Relaxed structures: PdGe

Films of PdGe with (100) faces were cut to different thicknesses. Each has the bulk's composition, and bare surfaces. The in-plane lattice was held at the bulk's, and all atoms relaxed.

The (100) surface of PdGe (Pnma), 5.9 Å film, relaxed in PBE (VASP):
8
Lattice="3.5579 0 0 0 6.3471 0 0 0 18.1196" pbc="T T F"
Ge 2.668 3.61 6.602
Pd 2.668 1.253 7.594
Pd 0.889 5.135 7.592
Ge 0.889 2.697 8.677
Ge 2.668 5.87 9.442
Pd 2.668 1.962 10.527
Pd 0.889 4.426 10.526
Ge 0.889 0.436 11.518

The (100) surface of PdGe (Pnma), 8.8 Å film, relaxed in PBE (VASP):
12
Lattice="3.5579 0 0 0 6.3471 0 0 0 21.0548" pbc="T T F"
Ge 2.668 3.71 6.609
Pd 2.668 1.3 7.614
Pd 0.889 5.202 7.642
Ge 0.889 2.716 8.595
Ge 2.668 5.896 9.442
Pd 2.668 2.01 10.516
Pd 0.889 4.337 10.538
Ge 0.889 0.452 11.612
Ge 2.668 3.631 12.46
Pd 2.668 1.145 13.413
Pd 0.889 5.047 13.44
Ge 0.889 2.638 14.445

The (100) surface of PdGe (Pnma), 11.7 Å film, relaxed in PBE (VASP):
16
Lattice="3.5579 0 0 0 6.3471 0 0 0 23.9901" pbc="T T F"
Ge 2.668 3.663 6.561
Pd 0.889 5.17 7.592
Pd 2.668 1.291 7.65
Ge 0.889 2.724 8.626
Ge 2.668 5.812 9.381
Pd 2.668 1.959 10.521
Pd 0.889 4.331 10.61
Ge 0.889 0.438 11.555
Ge 2.668 3.612 12.435
Pd 2.668 1.158 13.38
Pd 0.889 5.133 13.469
Ge 0.889 2.638 14.609
Ge 2.668 5.898 15.364
Pd 0.889 4.465 16.34
Pd 2.668 1.997 16.398
Ge 0.889 0.49 17.429
